Relaxed structures: Hf3ZrN4

The amount of Pb in Hf3ZrN4 was varied, by putting it in place of one Hf atom (site 1 of 2) in cells of 32 and 16 atoms. In each cell the atoms and the lattice relaxed.

Pb substituting for Hf (site 1 of 2) in Hf3ZrN4 (Imm2), 8.33% Pb, relaxed in LDA (VASP):
{"group": "Fmm2", "cell": {"a": 6.274, "b": 21.694, "c": 10.859}, "sites": [["Hf", "4a", 0, 0, 0.6698], ["Hf", "8b", 0.25, 0.25, 0.4166], ["Hf", "8c", 0, 0.1259, 0.3329], ["Hf", "8c", 0, 0.1291, 0.8332], ["Hf", "16e", 0.2496, 0.126, 0.0835], ["N", "8c", 0, 0.0633, 0.5019], ["N", "8c", 0, 0.0686, 0.9887], ["N", "8c", 0, 0.1873, 0.4979], ["N", "8c", 0, 0.1891, 0.9998], ["N", "16e", 0.2298, 0.0675, 0.7545], ["N", "16e", 0.2471, 0.188, 0.2512], ["Pb", "4a", 0, 0, 0.1671], ["Zr", "8c", 0, 0.2497, 0.6666], ["Zr", "8d", 0.2456, 0, 0.9155]]}

Pb substituting for Hf (site 1 of 2) in Hf3ZrN4 (Imm2), 16.7% Pb, relaxed in LDA (VASP):
16
Lattice="1.5869 5.4648 2.7414 -1.5869 5.4648 -2.7414 -6.3375 0 -0.0058" pbc="T T T"
Zr -4.782 5.465 -0.941
Zr -1.551 5.465 -0.928
N -6.351 4.005 -0.145
N -6.351 6.924 -0.145
N -3.155 4.108 0.011
N -3.155 6.821 0.011
N -6.198 1.441 0.062
N -3.311 1.476 0.05
N -6.198 9.489 0.062
N -3.311 9.453 0.05
Hf -1.578 2.728 0.905
Hf -4.757 2.812 0.91
Hf -4.757 8.118 0.91
Hf -1.578 8.201 0.905
Pb -0.009 5.465 1.84
Hf -3.159 5.465 1.864
